Relaxed structures: Y2VO5

In Y2VO5, one V atom in 4 was replaced by Nb or Sb. All runs used one cell of 32 atoms, in which the atoms and the lattice relaxed.

Y2VO5 (C2/c), spin-polarized, relaxed in r2SCAN:
{"group": "C2/c", "cell": {"a": 15.055, "b": 6.83, "c": 10.259, "beta": 121.71}, "sites": [["O", "8f", 0.0203, 0.1035, 0.403], ["O", "8f", 0.078, 0.4846, 0.1478], ["O", "8f", 0.1114, 0.1908, 0.8077], ["O", "8f", 0.1943, 0.1599, 0.1672], ["O", "8f", 0.2065, 0.4298, 0.4576], ["V", "8f", 0.1854, 0.4038, 0.8107], ["Y", "8f", 0.0326, 0.2396, 0.9557], ["Y", "8f", 0.1339, 0.1419, 0.3323]]}

Y2VO5 (C2/c), spin-polarized, relaxed in PBEsol:
{"group": "C2/c", "cell": {"a": 14.948, "b": 6.79, "c": 10.18, "beta": 121.56}, "sites": [["O", "8f", 0.0205, 0.1037, 0.4032], ["O", "8f", 0.0777, 0.482, 0.1493], ["O", "8f", 0.1107, 0.1886, 0.8051], ["O", "8f", 0.1936, 0.1595, 0.1642], ["O", "8f", 0.2072, 0.4291, 0.4595], ["V", "8f", 0.1853, 0.4036, 0.8127], ["Y", "8f", 0.032, 0.2392, 0.9546], ["Y", "8f", 0.1335, 0.1439, 0.3305]]}

Y2VO5 (C2/c), spin-polarized, relaxed in r2SCAN+rVV10:
{"group": "C2/c", "cell": {"a": 15.028, "b": 6.789, "c": 10.204, "beta": 121.69}, "sites": [["O", "8f", 0.0209, 0.1039, 0.4041], ["O", "8f", 0.0774, 0.481, 0.1504], ["O", "8f", 0.111, 0.1893, 0.8065], ["O", "8f", 0.1944, 0.1599, 0.1665], ["O", "8f", 0.2059, 0.4318, 0.4611], ["V", "8f", 0.1856, 0.4038, 0.8124], ["Y", "8f", 0.0327, 0.2405, 0.9549], ["Y", "8f", 0.1332, 0.1445, 0.3313]]}

Nb substituting for V in Y2VO5 (C2/c), 1 in 4, spin-polarized, relaxed in r2SCAN:
32
Lattice="0.0974 -6.7609 -0.1047 -7.6612 3.488 -0.0655 -2.1798 3.2763 -8.745" pbc="T T T"
Y -2.941 -1.914 -8.504
O -5.632 0.319 -8.511
O -9.408 3.319 -7.944
O -2.927 2.584 -7.818
Y -5.027 2.144 -7.258
V -6.056 -0.88 -7.186
O -4.757 -2.228 -7.139
O -7.922 5.121 -7.026
Nb -8.544 3.129 -6.293
O -2.035 -1.913 -6.057
O -6.876 2.421 -5.947
Y -1.851 -4.115 -5.822
O -5.233 0.153 -5.788
O -4.032 2.649 -5.167
Y -4.148 -1.69 -4.889
O -1.572 0.553 -4.766
O -8.089 -0.257 -4.184
Y -5.655 1.734 -4.026
O -5.686 -2.657 -3.697
O -2.81 -2.34 -3.082
Y -7.728 -2.244 -3.058
O -4.547 -0.148 -3.041
V -1.111 -2.692 -2.822
O -7.686 2.25 -2.787
O -4.951 2.096 -1.705
Y -4.599 -2.371 -1.602
V -3.781 0.673 -1.638
O -2.07 1.076 -1.557
O -0.409 -3.515 -1.451
O -6.729 -2.587 -1.013
Y -6.952 1.857 -0.503
O -4.136 -0.473 -0.362

Nb substituting for V in Y2VO5 (C2/c), 1 in 4, spin-polarized, relaxed in PBEsol:
32
Lattice="0.1011 -6.7093 -0.0971 -7.6129 3.4665 -0.0764 -2.1764 3.2616 -8.6891" pbc="T T T"
O -5.602 0.292 -8.452
Y -2.919 -1.878 -8.445
O -9.429 3.375 -7.869
O -2.918 2.592 -7.768
V -6.01 -0.86 -7.152
Y -5.003 2.14 -7.207
O -4.746 -2.194 -7.077
O -7.823 5.097 -7.006
Nb -8.493 3.12 -6.259
O -2.03 -1.902 -6.025
O -6.827 2.403 -5.897
Y -1.842 -4.086 -5.798
O -5.211 0.146 -5.782
O -4.015 2.628 -5.147
Y -4.116 -1.668 -4.843
O -1.559 0.565 -4.717
O -8.02 -0.241 -4.196
Y -5.624 1.732 -3.981
O -5.647 -2.639 -3.667
O -2.793 -2.321 -3.072
Y -7.681 -2.19 -3.032
O -4.543 -0.15 -3.032
V -1.09 -2.665 -2.831
O -7.652 2.263 -2.756
O -4.947 2.086 -1.713
Y -4.573 -2.346 -1.612
V -3.76 0.658 -1.597
O -0.368 -3.518 -1.473
O -2.048 1.052 -1.53
O -6.677 -2.551 -1
Y -6.918 1.854 -0.54
O -4.129 -0.493 -0.327

Nb substituting for V in Y2VO5 (C2/c), 1 in 4, spin-polarized, relaxed in r2SCAN+rVV10:
32
Lattice="0.0981 -6.7292 -0.1024 -7.6401 3.4728 -0.0709 -2.1796 3.2636 -8.7063" pbc="T T T"
Y -2.944 -1.898 -8.46
O -5.581 0.308 -8.5
O -9.379 3.307 -7.925
O -2.922 2.575 -7.777
V -6.04 -0.875 -7.169
Y -5.011 2.125 -7.22
O -4.757 -2.229 -7.108
O -7.904 5.102 -7
Nb -8.521 3.128 -6.27
O -2.048 -1.892 -6.03
O -6.865 2.398 -5.922
Y -1.847 -4.084 -5.788
O -5.21 0.156 -5.776
O -4.025 2.632 -5.138
Y -4.14 -1.679 -4.869
O -1.572 0.563 -4.732
O -8.025 -0.22 -4.19
Y -5.656 1.714 -4.004
O -5.677 -2.651 -3.686
O -2.805 -2.338 -3.084
Y -7.703 -2.209 -3.047
O -4.552 -0.164 -3.014
V -1.108 -2.673 -2.814
O -7.674 2.256 -2.77
O -4.948 2.088 -1.705
Y -4.588 -2.358 -1.602
V -3.778 0.665 -1.611
O -2.068 1.062 -1.555
O -0.404 -3.514 -1.457
O -6.706 -2.566 -1.002
Y -6.933 1.854 -0.511
O -4.153 -0.466 -0.337

Sb substituting for V in Y2VO5 (C2/c), 1 in 4, spin-polarized, relaxed in r2SCAN:
32
Lattice="-0.0444 -6.7935 0.175 -7.5547 3.3497 -0.101 -1.9771 3.6065 -8.9139" pbc="T T T"
Y -2.928 -1.138 -8.627
O -5.353 0.346 -8.327
O -2.688 3.5 -7.948
O -2.679 0.937 -7.571
Y -4.589 2.411 -7.473
O -7.577 -1.058 -7.372
O -4.854 -2.028 -7.095
V -5.919 -0.702 -7.075
Sb -8.36 2.571 -6.422
O -6.481 2.296 -6.054
Y -1.77 2.518 -5.981
O -5.517 -0.117 -5.54
O -3.87 2.735 -5.344
O -1.825 -2.006 -5.128
O -8.598 3.983 -5.147
Y -4.059 -1.79 -4.626
O -7.982 -0.468 -4.081
Y -5.493 1.827 -4.089
O -5.568 -2.714 -3.365
O -4.13 0.132 -3.337
V -1.158 -2.568 -2.994
Y -7.732 -2.347 -2.925
O -7.521 2.189 -2.911
O -2.881 -2.369 -2.684
V -3.712 0.578 -1.681
O -2.013 1.087 -1.622
O -4.963 1.905 -1.557
O -0.508 -3.268 -1.385
Y -4.648 -2.622 -1.291
O -6.782 -2.513 -0.861
Y -7.114 1.953 -0.52
O -3.947 -0.657 -0.404

Sb substituting for V in Y2VO5 (C2/c), 1 in 4, spin-polarized, relaxed in PBEsol:
32
Lattice="-0.0471 -6.7414 0.162 -7.5153 3.3208 -0.0916 -1.9622 3.563 -8.8288" pbc="T T T"
Y -2.964 -1.136 -8.524
O -5.265 0.331 -8.318
O -2.684 3.453 -7.886
O -2.628 0.914 -7.503
O -7.571 -1.016 -7.352
Y -4.561 2.36 -7.389
O -4.785 -2.026 -7.018
V -5.885 -0.683 -7.009
Sb -8.332 2.558 -6.38
O -6.443 2.249 -6.012
Y -1.734 2.509 -5.932
O -5.418 -0.125 -5.443
O -3.843 2.664 -5.281
O -1.836 -1.995 -5.079
O -8.543 3.961 -5.072
Y -4.063 -1.824 -4.631
O -7.903 -0.444 -4.065
Y -5.481 1.767 -4.063
O -5.547 -2.735 -3.341
O -4.156 0.023 -3.214
V -1.146 -2.548 -2.967
Y -7.669 -2.305 -2.892
O -7.492 2.176 -2.863
O -2.862 -2.392 -2.661
V -3.711 0.589 -1.647
O -2.056 1.118 -1.629
O -4.918 1.898 -1.549
O -0.495 -3.28 -1.394
Y -4.625 -2.597 -1.281
O -6.756 -2.491 -0.845
Y -7.075 1.935 -0.485
O -3.945 -0.628 -0.404

Sb substituting for V in Y2VO5 (C2/c), 1 in 4, spin-polarized, relaxed in r2SCAN+rVV10:
32
Lattice="-0.0342 -6.7538 0.1679 -7.5466 3.3413 -0.1031 -1.9856 3.5803 -8.8644" pbc="T T T"
Y -2.937 -1.141 -8.578
O -5.329 0.319 -8.312
O -2.696 3.477 -7.891
O -2.687 0.921 -7.53
Y -4.592 2.377 -7.419
O -7.571 -1.058 -7.348
V -5.913 -0.708 -7.051
O -4.85 -2.035 -7.048
Sb -8.351 2.581 -6.402
O -6.479 2.296 -6.022
Y -1.775 2.514 -5.945
O -5.494 -0.093 -5.535
O -3.87 2.71 -5.299
O -1.826 -1.983 -5.098
O -8.593 3.981 -5.114
Y -4.054 -1.774 -4.618
O -7.922 -0.418 -4.1
Y -5.504 1.813 -4.054
O -5.561 -2.685 -3.355
O -4.126 0.124 -3.322
V -1.153 -2.542 -2.998
Y -7.711 -2.285 -2.912
O -7.526 2.207 -2.887
O -2.872 -2.368 -2.67
V -3.713 0.572 -1.666
O -2.016 1.068 -1.615
O -4.975 1.891 -1.557
O -0.486 -3.28 -1.404
Y -4.641 -2.601 -1.288
O -6.767 -2.492 -0.851
Y -7.113 1.946 -0.527
O -3.96 -0.648 -0.379

Sb substituting for V in Y2VO5 (C2/c), 1 in 4, spin-polarized, relaxed in HSE06:
32
Lattice="-0.0515 -6.8104 0.1806 -7.5275 3.3502 -0.0944 -1.9562 3.6202 -8.9307" pbc="T T T"
Y -2.882 -1.134 -8.654
O -5.372 0.397 -8.29
O -2.655 3.515 -7.972
O -2.652 0.955 -7.586
Y -4.561 2.454 -7.504
O -7.534 -1.066 -7.356
O -4.829 -1.994 -7.142
V -5.895 -0.687 -7.068
Sb -8.331 2.55 -6.412
O -6.453 2.293 -6.062
Y -1.758 2.507 -5.993
O -5.519 -0.152 -5.526
O -3.853 2.76 -5.375
O -8.573 3.967 -5.158
O -1.805 -2.031 -5.13
Y -4.034 -1.801 -4.606
Y -5.451 1.839 -4.11
O -8.016 -0.527 -4.028
O -5.542 -2.737 -3.363
O -4.111 0.146 -3.339
V -1.155 -2.592 -2.978
Y -7.713 -2.417 -2.93
O -7.476 2.156 -2.93
O -2.873 -2.358 -2.684
V -3.688 0.586 -1.692
O -1.995 1.106 -1.624
O -4.919 1.918 -1.547
O -0.529 -3.229 -1.355
Y -4.628 -2.633 -1.289
O -6.761 -2.526 -0.871
Y -7.079 1.957 -0.502
O -3.922 -0.662 -0.437
